Relaxed structures from a DFT study of Si on As's site in BAs (F-43m)

They can include metastable forms, forms that only their symmetry keeps from distorting, and reference structures, such as a clean host or a free molecule. Many lattices were held, and may come from another functional.

A supercell with the defect (31 As, 32 B and 1 Si atoms, charge -1), relaxed in r2SCAN:
64
Lattice="0 9.573 0 -9.573 0 0 0 0 9.573" pbc="T T T"
B -9.549 0.024 0.022
B -4.79 0.001 -0.001
B -7.202 2.371 0.022
B -2.388 2.394 -0.001
B -4.787 4.786 0.004
B 0.001 4.783 -0.001
B -7.179 7.185 -0.001
B -2.391 7.182 0.004
Si -8.377 1.196 1.197
As -3.591 1.196 1.197
As -5.993 3.58 1.189
As -1.188 3.58 1.206
As -8.377 5.982 1.197
As -3.591 5.982 1.197
As -5.993 8.385 1.206
As -1.188 8.385 1.189
B -7.202 0.024 2.37
B -2.388 0.001 2.392
B -9.549 2.371 2.37
B -4.79 2.394 2.392
B -7.179 4.783 2.392
B -2.391 4.786 2.387
B -4.787 7.182 2.387
B 0.001 7.185 2.392
As -5.993 1.187 3.582
As -1.188 1.205 3.582
As -8.386 3.58 3.582
As -3.59 3.587 3.588
As -5.986 5.983 3.588
As -1.195 5.982 3.588
As -8.368 8.385 3.581
As -3.591 8.378 3.588
B -4.787 0.006 4.784
B 0.001 0.001 4.781
B -7.179 2.394 4.781
B -2.391 2.389 4.784
B -9.567 4.786 4.784
B -4.787 4.786 4.784
B -7.184 7.182 4.784
B -2.391 7.182 4.784
As -8.377 1.196 5.984
As -3.591 1.196 5.984
As -5.986 3.587 5.984
As -1.195 3.587 5.984
As -8.377 5.982 5.984
As -3.591 5.982 5.984
As -5.986 8.378 5.984
As -1.195 8.378 5.984
B -7.179 0.001 7.184
B -2.391 0.006 7.18
B -4.787 2.389 7.18
B 0.001 2.394 7.184
B -7.184 4.786 7.18
B -2.391 4.786 7.18
B -9.567 7.182 7.18
B -4.787 7.182 7.18
As -5.993 1.205 8.386
As -1.188 1.187 8.386
As -8.368 3.58 8.386
As -3.591 3.587 8.38
As -5.986 5.982 8.38
As -1.195 5.983 8.38
As -8.386 8.385 8.386
As -3.59 8.378 8.38

A supercell with the defect (107 As, 108 B and 1 Si atoms, charge -1), relaxed in r2SCAN:
216
Lattice="0 14.3596 0 -14.3596 0 0 0 0 14.3596" pbc="T T T"
B -14.336 0.023 0.021
B -9.579 0 0
B -4.785 0.001 0.001
B -11.989 2.37 0.023
B -7.181 2.392 0.001
B -2.387 2.394 0
B -9.575 4.784 0.006
B -4.786 4.786 0
B 0 4.78 0
B -11.967 7.178 0.001
B -7.18 7.18 0.001
B -2.392 7.179 -0.001
B -9.573 9.574 0
B -4.786 9.573 0.001
B 0.001 9.575 0.001
B -11.966 11.973 0
B -7.18 11.967 -0.001
B -2.391 11.969 0.006
Si -13.164 1.196 1.198
As -8.382 1.196 1.197
As -3.585 1.197 1.197
As -10.78 3.579 1.188
As -5.984 3.589 1.197
As -1.187 3.58 1.206
As -13.163 5.978 1.197
As -8.378 5.982 1.196
As -3.59 5.982 1.198
As -10.771 8.376 1.197
As -5.983 8.376 1.197
As -1.196 8.376 1.197
As -13.163 10.775 1.197
As -8.377 10.77 1.198
As -3.589 10.77 1.196
As -10.78 13.172 1.206
As -5.983 13.164 1.197
As -1.186 13.173 1.187
B -11.988 0.023 2.37
B -7.181 0.001 2.392
B -2.386 0.001 2.393
B -14.336 2.372 2.37
B -9.579 2.393 2.393
B -4.785 2.393 2.392
B -11.966 4.78 2.393
B -7.18 4.786 2.393
B -2.391 4.785 2.387
B -9.573 7.179 2.393
B -4.786 7.18 2.392
B 0.001 7.178 2.392
B -11.967 9.575 2.392
B -7.179 9.573 2.392
B -2.392 9.574 2.393
B -9.575 11.968 2.387
B -4.785 11.967 2.393
B 0.001 11.974 2.393
As -10.78 1.188 3.58
As -5.983 1.197 3.589
As -1.186 1.206 3.58
As -13.172 3.58 3.58
As -8.38 3.587 3.588
As -3.587 3.589 3.589
As -10.772 5.98 3.588
As -5.983 5.982 3.589
As -1.196 5.98 3.589
As -13.163 8.376 3.589
As -8.377 8.376 3.589
As -3.589 8.376 3.589
As -10.771 10.773 3.589
As -5.983 10.77 3.589
As -1.194 10.773 3.587
As -13.154 13.173 3.58
As -8.38 13.164 3.589
As -3.586 13.166 3.587
B -9.575 0.006 4.784
B -4.785 0 4.785
B 0.001 0.001 4.779
B -11.966 2.394 4.78
B -7.18 2.394 4.786
B -2.391 2.388 4.784
B -14.353 4.785 4.784
B -9.574 4.786 4.786
B -4.785 4.785 4.785
B -11.966 7.179 4.786
B -7.18 7.18 4.786
B -2.392 7.179 4.785
B -9.574 9.574 4.785
B -4.786 9.574 4.786
B 0 9.574 4.785
B -11.972 11.969 4.784
B -7.18 11.968 4.785
B -2.392 11.968 4.785
As -13.163 1.197 5.978
As -8.377 1.196 5.983
As -3.589 1.198 5.983
As -10.772 3.587 5.98
As -5.983 3.589 5.983
As -1.196 3.589 5.98
As -13.164 5.982 5.983
As -8.378 5.982 5.983
As -3.589 5.982 5.982
As -10.77 8.376 5.983
As -5.983 8.376 5.983
As -1.196 8.376 5.982
As -13.162 10.77 5.982
As -8.377 10.77 5.982
As -3.589 10.771 5.982
As -10.771 13.164 5.98
As -5.983 13.164 5.982
As -1.194 13.166 5.98
B -11.967 0.001 7.178
B -7.179 0.001 7.18
B -2.392 0 7.178
B -9.573 2.394 7.179
B -4.786 2.392 7.18
B 0.001 2.393 7.178
B -11.966 4.786 7.179
B -7.18 4.786 7.179
B -2.392 4.785 7.178
B -9.573 7.18 7.179
B -4.786 7.18 7.179
B 0.001 7.18 7.18
B -11.967 9.573 7.18
B -7.18 9.574 7.179
B -2.392 9.574 7.179
B -9.574 11.968 7.178
B -4.786 11.967 7.179
B 0 11.967 7.178
As -10.771 1.196 8.377
As -5.983 1.197 8.377
As -1.196 1.197 8.376
As -13.163 3.589 8.377
As -8.378 3.589 8.377
As -3.589 3.589 8.376
As -10.771 5.982 8.377
As -5.983 5.982 8.377
As -1.196 5.982 8.376
As -13.163 8.376 8.377
As -8.377 8.376 8.377
As -3.589 8.376 8.377
As -10.77 10.77 8.376
As -5.983 10.77 8.377
As -1.196 10.77 8.377
As -13.163 13.164 8.376
As -8.377 13.163 8.376
As -3.589 13.164 8.377
B -9.573 0 9.574
B -4.786 0.001 9.573
B 0.001 0.001 9.574
B -11.967 2.392 9.575
B -7.18 2.392 9.573
B -2.392 2.394 9.573
B -9.575 4.785 9.574
B -4.786 4.786 9.573
B 0 4.786 9.574
B -11.967 7.18 9.573
B -7.18 7.179 9.573
B -2.393 7.18 9.573
B -9.573 9.573 9.573
B -4.786 9.574 9.573
B 0.001 9.573 9.573
B -11.966 11.967 9.573
B -7.18 11.967 9.573
B -2.392 11.968 9.574
As -13.163 1.196 10.775
As -8.378 1.197 10.771
As -3.59 1.196 10.77
As -10.772 3.588 10.774
As -5.984 3.589 10.771
As -1.194 3.587 10.773
As -13.162 5.982 10.771
As -8.378 5.982 10.771
As -3.589 5.982 10.771
As -10.771 8.376 10.771
As -5.983 8.376 10.77
As -1.196 8.376 10.771
As -13.164 10.77 10.77
As -8.378 10.77 10.771
As -3.589 10.77 10.771
As -10.773 13.165 10.773
As -5.983 13.163 10.771
As -1.196 13.164 10.773
B -11.966 0 11.973
B -7.18 0 11.967
B -2.391 0.006 11.968
B -9.575 2.387 11.969
B -4.786 2.394 11.967
B 0 2.394 11.973
B -11.973 4.784 11.969
B -7.181 4.785 11.968
B -2.392 4.786 11.967
B -9.575 7.178 11.968
B -4.786 7.18 11.967
B 0 7.179 11.967
B -11.966 9.574 11.967
B -7.18 9.573 11.967
B -2.392 9.574 11.967
B -14.353 11.969 11.968
B -9.574 11.967 11.967
B -4.785 11.968 11.967
As -10.78 1.205 13.174
As -5.984 1.196 13.164
As -1.187 1.188 13.173
As -13.155 3.579 13.174
As -8.38 3.588 13.165
As -3.587 3.587 13.166
As -10.771 5.979 13.165
As -5.984 5.982 13.164
As -1.194 5.98 13.166
As -13.163 8.376 13.164
As -8.378 8.376 13.164
As -3.589 8.376 13.164
As -10.772 10.772 13.166
As -5.983 10.77 13.164
As -1.196 10.773 13.164
As -13.172 13.172 13.173
As -8.38 13.165 13.166
As -3.587 13.164 13.164

A supercell with the defect (31 As, 32 B and 1 Si atoms, charge -1), relaxed in HSE06 with r2SCAN's correction to the forces for the k-mesh:
64
Lattice="0 9.5368 0 -9.5368 0 0 0 0 9.5368" pbc="T T T"
B -9.516 0.021 0.019
B -4.772 0.001 -0.001
B -7.171 2.366 0.019
B -9.536 4.765 -0.001
B -4.768 4.769 0.004
B -2.382 7.155 0.004
Si -8.345 1.191 1.193
As -3.577 1.191 1.193
As -5.97 3.566 1.184
As -1.184 3.566 1.202
As -8.346 5.959 1.193
As -3.577 5.959 1.193
As -5.971 8.353 1.202
As -1.184 8.353 1.185
B -7.172 0.021 2.363
B -2.379 0.001 2.383
B -9.516 2.365 2.363
B -4.772 2.385 2.383
B -7.152 4.765 2.383
B -2.382 4.768 2.378
B -9.536 7.158 2.383
B -4.769 7.155 2.378
As -5.971 1.182 3.568
As -1.184 1.2 3.568
As -8.355 3.566 3.568
As -3.577 3.573 3.575
As -5.964 5.96 3.575
As -1.191 5.959 3.575
As -3.578 8.346 3.575
As -8.337 8.353 3.568
B -9.536 0.001 4.763
B -4.769 0.006 4.766
B -7.152 2.385 4.763
B -2.382 2.38 4.766
B -9.531 4.768 4.766
B -4.768 4.768 4.766
B -7.157 7.155 4.766
B -2.382 7.155 4.766
As -8.346 1.191 5.962
As -3.577 1.191 5.961
As -5.964 3.573 5.962
As -1.191 3.573 5.961
As -8.346 5.959 5.962
As -3.577 5.959 5.961
As -5.964 8.346 5.961
As -1.191 8.346 5.962
B -7.152 0.001 7.156
B -2.382 0.006 7.153
B -9.536 2.385 7.156
B -4.768 2.38 7.152
B -7.157 4.769 7.152
B -2.382 4.768 7.153
B -9.531 7.155 7.153
B -4.768 7.155 7.153
As -3.578 3.573 8.348
As -5.964 5.959 8.348
As -1.191 5.96 8.348
As -3.577 8.346 8.348
As -5.97 1.2 8.355
As -1.184 1.182 8.355
As -8.337 3.566 8.355
As -8.355 8.353 8.355
B -2.379 2.385 9.536
B -7.152 7.158 9.536

A supercell with the defect (31 As, 32 B and 1 Si atoms, charge -1), relaxed in PBEsol with r2SCAN's correction to the forces for the k-mesh:
64
Lattice="0 9.5552 0 -9.5552 0 0 0 0 9.5552" pbc="T T T"
B -9.533 0.022 0.02
B -4.781 0.001 -0.001
B -7.187 2.368 0.021
B -2.383 2.39 -0.001
B -9.554 4.774 -0.001
B -4.778 4.777 0.004
B -7.166 7.172 -0.001
B -2.387 7.168 0.004
Si -8.362 1.194 1.195
As -3.584 1.193 1.195
As -5.983 3.573 1.186
As -1.186 3.573 1.205
As -8.362 5.971 1.195
As -3.584 5.971 1.195
As -5.982 8.369 1.205
As -1.186 8.37 1.186
B -7.187 0.022 2.366
B -2.383 0.001 2.388
B -9.533 2.368 2.366
B -4.781 2.39 2.388
B -7.166 4.774 2.388
B -2.387 4.778 2.383
B -9.554 7.172 2.388
B -4.778 7.168 2.383
As -5.982 1.184 3.575
As -1.186 1.203 3.574
As -8.371 3.573 3.575
As -3.584 3.58 3.582
As -5.975 5.971 3.582
As -1.193 5.971 3.582
As -8.353 8.37 3.574
As -3.584 8.362 3.582
B -9.554 0.001 4.772
B -4.778 0.006 4.776
B -7.166 2.39 4.772
B -2.387 2.385 4.775
B -9.549 4.778 4.776
B -4.778 4.777 4.775
B -7.171 7.168 4.775
B -2.387 7.169 4.775
As -8.362 1.193 5.973
As -3.584 1.194 5.973
As -5.975 3.58 5.973
As -1.193 3.58 5.973
As -8.362 5.971 5.973
As -3.584 5.971 5.973
As -5.975 8.362 5.973
As -1.193 8.362 5.973
B -7.166 0.001 7.17
B -2.387 0.006 7.166
B -9.554 2.39 7.17
B -4.778 2.384 7.167
B -7.171 4.777 7.167
B -2.387 4.777 7.167
B -9.549 7.168 7.166
B -4.778 7.169 7.167
As -5.983 1.202 8.371
As -1.186 1.184 8.371
As -8.353 3.573 8.371
As -3.585 3.58 8.364
As -5.975 5.971 8.364
As -1.193 5.971 8.364
As -8.371 8.369 8.371
As -3.584 8.362 8.364
